Relaxed structures: CdZn3S2Se2

The amount of As in CdZn3S2Se2 was varied, by putting it in place of one S atom (next to 2 Cd and 2 Zn) in cells of 32 and 16 atoms. In each cell the atoms and the lattice relaxed.

CdZn3S2Se2 (Amm2), relaxed in r2SCAN (VASP):
{"group": "Amm2", "cell": {"a": 3.996, "b": 7.968, "c": 11.329}, "sites": [["Cd", "2a", 0, 0, 0.4946], ["S", "2b", 0.5, 0, 0.3616], ["S", "2b", 0.5, 0, 0.8755], ["Se", "4d", 0, 0.2389, 0.1314], ["Zn", "2a", 0, 0, 0.9937], ["Zn", "4e", 0.5, 0.2481, 0.7559]]}

CdZn3S2Se2 (Amm2), relaxed in PBEsol (VASP):
{"group": "Amm2", "cell": {"a": 3.971, "b": 7.92, "c": 11.262}, "sites": [["Cd", "2a", 0, 0, 0.4948], ["S", "2b", 0.5, 0, 0.3619], ["S", "2b", 0.5, 0, 0.8754], ["Se", "4d", 0, 0.2387, 0.1312], ["Zn", "2a", 0, 0, 0.9929], ["Zn", "4e", 0.5, 0.2478, 0.7563]]}

As substituting for S (next to 2 Cd and 2 Zn) in CdZn3S2Se2 (Amm2), 12.5% As, spin-polarized, relaxed in r2SCAN (VASP):
{"group": "Cmm2", "cell": {"a": 7.932, "b": 16.032, "c": 11.426}, "sites": [["As", "2b", 0, 0.5, 0.3564], ["Cd", "4c", 0.25, 0.25, 0.9939], ["Cd", "4d", 0.2497, 0.5, 0.4995], ["S", "2a", 0, 0, 0.3628], ["S", "2a", 0, 0, 0.8759], ["S", "2b", 0, 0.5, 0.8743], ["S", "4e", 0, 0.2465, 0.3748], ["S", "4e", 0, 0.2508, 0.8607], ["Se", "8f", 0.2484, 0.1314, 0.6323], ["Se", "8f", 0.2489, 0.12, 0.1289], ["Zn", "4c", 0.25, 0.25, 0.4935], ["Zn", "4d", 0.2486, 0.5, 0.9939], ["Zn", "4e", 0, 0.1242, 0.7592], ["Zn", "4e", 0, 0.1243, 0.2554], ["Zn", "4e", 0, 0.3695, 0.2562], ["Zn", "4e", 0, 0.3762, 0.7557]]}

As substituting for S (next to 2 Cd and 2 Zn) in CdZn3S2Se2 (Amm2), 12.5% As, spin-polarized, relaxed in PBEsol (VASP):
{"group": "Cmm2", "cell": {"a": 7.885, "b": 15.948, "c": 11.35}, "sites": [["As", "2b", 0, 0.5, 0.356], ["Cd", "4c", 0.25, 0.25, 0.9943], ["Cd", "4d", 0.2494, 0.5, 0.4998], ["S", "2a", 0, 0, 0.3633], ["S", "2a", 0, 0, 0.8753], ["S", "2b", 0, 0.5, 0.8742], ["S", "4e", 0, 0.2464, 0.3747], ["S", "4e", 0, 0.2509, 0.8613], ["Se", "8f", 0.2486, 0.1316, 0.632], ["Se", "8f", 0.249, 0.1199, 0.1289], ["Zn", "4c", 0.25, 0.25, 0.4928], ["Zn", "4d", 0.2491, 0.5, 0.9933], ["Zn", "4e", 0, 0.1244, 0.2558], ["Zn", "4e", 0, 0.1245, 0.7591], ["Zn", "4e", 0, 0.3688, 0.2564], ["Zn", "4e", 0, 0.3762, 0.7562]]}

As substituting for S (next to 2 Cd and 2 Zn) in CdZn3S2Se2 (Amm2), 25% As, spin-polarized, relaxed in r2SCAN (VASP):
16
Lattice="0 8.086 0 8.0014 0 0 -4.0007 4.043 -5.6604" pbc="T T T"
Se -0.008 5.976 -4.182
Se 4.008 5.976 -4.182
Se -0.008 10.196 -4.182
Se 4.008 10.196 -4.182
Zn 2 2.007 -2.771
Zn 2 6.079 -2.771
Zn 6.001 6.14 -2.733
Zn 6.001 10.032 -2.733
S 2 4.043 -1.585
As 6.001 4.043 -1.604
S 2 8.086 -1.427
S 6.001 8.086 -1.394
Zn 0.016 8.086 -0.067
Zn 3.985 8.086 -0.067
Cd 0.019 4.043 -0.042
Cd 3.981 4.043 -0.042

As substituting for S (next to 2 Cd and 2 Zn) in CdZn3S2Se2 (Amm2), 25% As, spin-polarized, relaxed in PBEsol (VASP):
16
Lattice="0 8.0436 0 7.9632 0 0 -3.9816 4.0218 -5.6153" pbc="T T T"
Se -0.009 5.943 -4.149
Se 3.99 5.943 -4.149
Se -0.009 10.144 -4.149
Se 3.99 10.144 -4.149
Zn 1.991 1.998 -2.746
Zn 1.991 6.046 -2.746
Zn 5.972 6.115 -2.711
Zn 5.972 9.972 -2.711
S 1.991 4.022 -1.567
As 5.972 4.022 -1.59
S 1.991 8.044 -1.419
S 5.972 8.044 -1.38
Zn 0.017 8.044 -0.073
Zn 3.965 8.044 -0.073
Cd 0.02 4.022 -0.04
Cd 3.961 4.022 -0.04
